HfZr4Hg (P4/mmm)

This crystal was derived from HfZr4Zn (P4/mmm) by replacing Zn by Hg.

Method
VASP relaxed the cell in PBEsol, with PBE PAW potentials (Zr_sv, Hf_pv, Hg), a 450 eV cutoff, Gaussian smearing of 0.1 eV. That geometry also served for the hybrid HSE06 (VASP). A copy was also relaxed with the machine-learned potential PET-OMat-S and r2SCAN (VASP).

Computing times, on virtual CPUs of a shared Intel Xeon server
Method | k-points | One run
PBEsol (VASP) | 11×11×3 | 93 s on 1 CPU
r2SCAN (VASP) | 11×11×3 | 4 min on 2 CPUs
rMS-RPBEl (VASP) | 11×11×3 | 2.6 min on 4 CPUs
HSE06 (VASP) | 12×12×4 | 54 min on 16 CPUs
PET-OMat-S | n/a | under 1 s on 1 CPU
One run is the wall time to compute the 6-atom cell from scratch, at fixed geometry with those k-points, plus any analysis of its bands, orbitals and charges, which differs between methods. HSE06 (VASP) takes its exact exchange from every second k-point along each axis.

HSE06 tends to make a metal's bands too wide and its moments too large, so a GGA is often nearer to measurement. The density of states is a broadened average over interpolated bands, and can be 20% or more from the value at the Fermi level itself.

Properties
Property | PBEsol | HSE06 | PET-OMat-S | r2SCAN
Formation energy (eV/atom) | −0.105 | n/a | −0.054 | n/a
Volume per atom (Å³) | 21.64 | n/a | 22.62 | 22.53
Bulk modulus (GPa) | 104 | n/a | 90 | 98
Density of states at E_F (states/eV per atom) | 1.08 | 0.81 | n/a | 1.10
Shear modulus (GPa) | 37 | n/a | 29 | 39
Debye temperature from elasticity (K) | 238 | n/a | 211 | 243
Highest phonon at Γ (cm⁻¹) | 185 | n/a | 167 | n/a

It has no band gap in PBEsol, and the states at the Fermi level are mainly Zr d. It has none in HSE06 either.

Stability
At 0 K, PBEsol finds no imaginary vibration at the zone centre.

Structure
data_HfZr4Hg
_symmetry_space_group_name_H-M 'P4/mmm'
_symmetry_Int_Tables_number 123
_cell_length_a 3.137
_cell_length_b 3.137
_cell_length_c 13.195
_cell_angle_alpha 90
_cell_angle_beta 90
_cell_angle_gamma 90
loop_
_atom_site_label
_atom_site_fract_x
_atom_site_fract_y
_atom_site_fract_z
Hg1 0.5 0.5 0.5
Zr1 0 0 0.3378
Zr2 0.5 0.5 0.1656
Hf1 0 0 0